Relaxed structures: Zn6S5Te

In Zn6S5Te, every Zn atom was replaced by Mg, Cd or Hg. Each began in the structure of Zn6S5Te, and the atoms and the lattice relaxed within its symmetry.

Zn6S5Te (R3), relaxed in PBEsol (VASP):
{"group": "R3", "cell": {"a": 6.695, "c": 19.044}, "sites": [["S", "3a", 0, 0, 0.1271], ["S", "3a", 0, 0, 0.7877], ["S", "9b", 0.0003, 0.3265, 0.9585], ["Te", "3a", 0, 0, 0.4591], ["Zn", "3a", 0, 0, 0.0039], ["Zn", "3a", 0, 0, 0.3247], ["Zn", "3a", 0, 0, 0.6627], ["Zn", "9b", 0.0055, 0.3649, 0.5031]]}

Zn6S5Te (R3), relaxed in WC (SIESTA):
{"group": "R3", "cell": {"a": 6.746, "c": 19.165}, "sites": [["S", "3a", 0, 0, 0.2133], ["S", "3a", 0, 0, 0.8727], ["S", "9b", 0.0078, 0.3403, 0.7081], ["Te", "3a", 0, 0, 0.54], ["Zn", "3a", 0, 0, 0.3385], ["Zn", "3a", 0, 0, 0.6751], ["Zn", "3a", 0, 0, 0.9958], ["Zn", "9b", 0.0353, 0.3397, 0.8301]]}

Mg6S5Te (R3), relaxed in PBEsol (VASP):
{"group": "R3", "cell": {"a": 7.119, "c": 19.685}, "sites": [["Mg", "3a", 0, 0, 0.0041], ["Mg", "3a", 0, 0, 0.3229], ["Mg", "3a", 0, 0, 0.6583], ["Mg", "9b", 0.0079, 0.3706, 0.5025], ["S", "3a", 0, 0, 0.1295], ["S", "3a", 0, 0, 0.7858], ["S", "9b", 0.0016, 0.3254, 0.96], ["Te", "3a", 0, 0, 0.462]]}

Mg6S5Te (R3), relaxed in WC (SIESTA):
{"group": "R3", "cell": {"a": 7.186, "c": 19.774}, "sites": [["Mg", "3a", 0, 0, 0.3429], ["Mg", "3a", 0, 0, 0.6768], ["Mg", "3a", 0, 0, 0.9957], ["Mg", "9b", 0.0382, 0.342, 0.8311], ["S", "3a", 0, 0, 0.2149], ["S", "3a", 0, 0, 0.87], ["S", "9b", 0.0102, 0.3413, 0.7065], ["Te", "3a", 0, 0, 0.5371]]}

Cd6S5Te (R3), relaxed in PBEsol (VASP):
{"group": "R3", "cell": {"a": 7.278, "c": 20.547}, "sites": [["Cd", "3a", 0, 0, 0.0041], ["Cd", "3a", 0, 0, 0.3255], ["Cd", "3a", 0, 0, 0.6611], ["Cd", "9b", 0.0066, 0.3635, 0.5027], ["S", "3a", 0, 0, 0.1276], ["S", "3a", 0, 0, 0.7866], ["S", "9b", 0.0002, 0.3265, 0.959], ["Te", "3a", 0, 0, 0.4599]]}

Cd6S5Te (R3), relaxed in WC (SIESTA):
{"group": "R3", "cell": {"a": 7.292, "c": 20.562}, "sites": [["Cd", "3a", 0, 0, 0.0043], ["Cd", "3a", 0, 0, 0.3255], ["Cd", "3a", 0, 0, 0.6604], ["Cd", "9b", 0.0073, 0.3656, 0.5027], ["S", "3a", 0, 0, 0.1278], ["S", "3a", 0, 0, 0.786], ["S", "9b", 0.0005, 0.3264, 0.9591], ["Te", "3a", 0, 0, 0.4604]]}

Hg6S5Te (R3), relaxed in PBEsol (VASP):
{"group": "R3", "cell": {"a": 7.336, "c": 20.757}, "sites": [["Hg", "3a", 0, 0, 0.0056], ["Hg", "3a", 0, 0, 0.3273], ["Hg", "3a", 0, 0, 0.6582], ["Hg", "9b", 0.0092, 0.3641, 0.5024], ["S", "3a", 0, 0, 0.1283], ["S", "3a", 0, 0, 0.7857], ["S", "9b", 0.0014, 0.3267, 0.959], ["Te", "3a", 0, 0, 0.4606]]}

Hg6S5Te (R3), relaxed in WC (SIESTA):
{"group": "R3", "cell": {"a": 7.385, "c": 20.622}, "sites": [["Hg", "3a", 0, 0, 0.3465], ["Hg", "3a", 0, 0, 0.6736], ["Hg", "3a", 0, 0, 0.9924], ["Hg", "9b", 0.0368, 0.3472, 0.8312], ["S", "3a", 0, 0, 0.2169], ["S", "3a", 0, 0, 0.8688], ["S", "9b", 0.0106, 0.3415, 0.7069], ["Te", "3a", 0, 0, 0.5376]]}
